Relaxed structures: MgAu2TiGe2

The amount of Sb in MgAu2TiGe2 was varied, by putting it in place of one Ge atom (4-fold site) in cells of 24 and 12 atoms. In each cell the atoms and the lattice relaxed.

Sb substituting for Ge (4-fold site) in MgAu2TiGe2 (R3m), 12.5% Sb, spin-polarized, relaxed in PBEsol (VASP):
{"group": "R3m", "cell": {"a": 8.6, "c": 21.517}, "sites": [["Au", "3a", 0, 0, 0.1274], ["Au", "3a", 0, 0, 0.6275], ["Au", "9b", 0.167, 0.3341, 0.457], ["Au", "9b", 0.1712, 0.3424, 0.9581], ["Ge", "3a", 0, 0, 0.5004], ["Ge", "9b", 0.001, 0.5005, 0.5004], ["Ge", "9b", 0.167, 0.3339, 0.3359], ["Mg", "3a", 0, 0, 0.2485], ["Mg", "9b", 0.0058, 0.5029, 0.2477], ["Sb", "3a", 0, 0, 0.0024], ["Ti", "3a", 0, 0, 0.7489], ["Ti", "9b", 0.1688, 0.3375, 0.0824]]}

Sb substituting for Ge (4-fold site) in MgAu2TiGe2 (R3m), 25% Sb, spin-polarized, relaxed in PBEsol (VASP):
12
Lattice="-4.2945 0 0 -2.1472 -3.7191 0 -2.1472 -1.2397 14.6201" pbc="T T T"
Au -2.147 -1.24 1.078
Mg -4.294 -2.479 2.033
Ge -2.147 -1.24 3.746
Au -4.294 -2.479 4.68
Ti -6.442 -3.719 5.554
Ge -4.294 -2.479 7.27
Au -6.442 -3.719 8.154
Mg -2.147 -1.24 9.074
Ge -6.442 -3.719 10.871
Au -2.147 -1.24 11.688
Ti -4.294 -2.479 12.765
Sb -2.147 -1.24 14.462
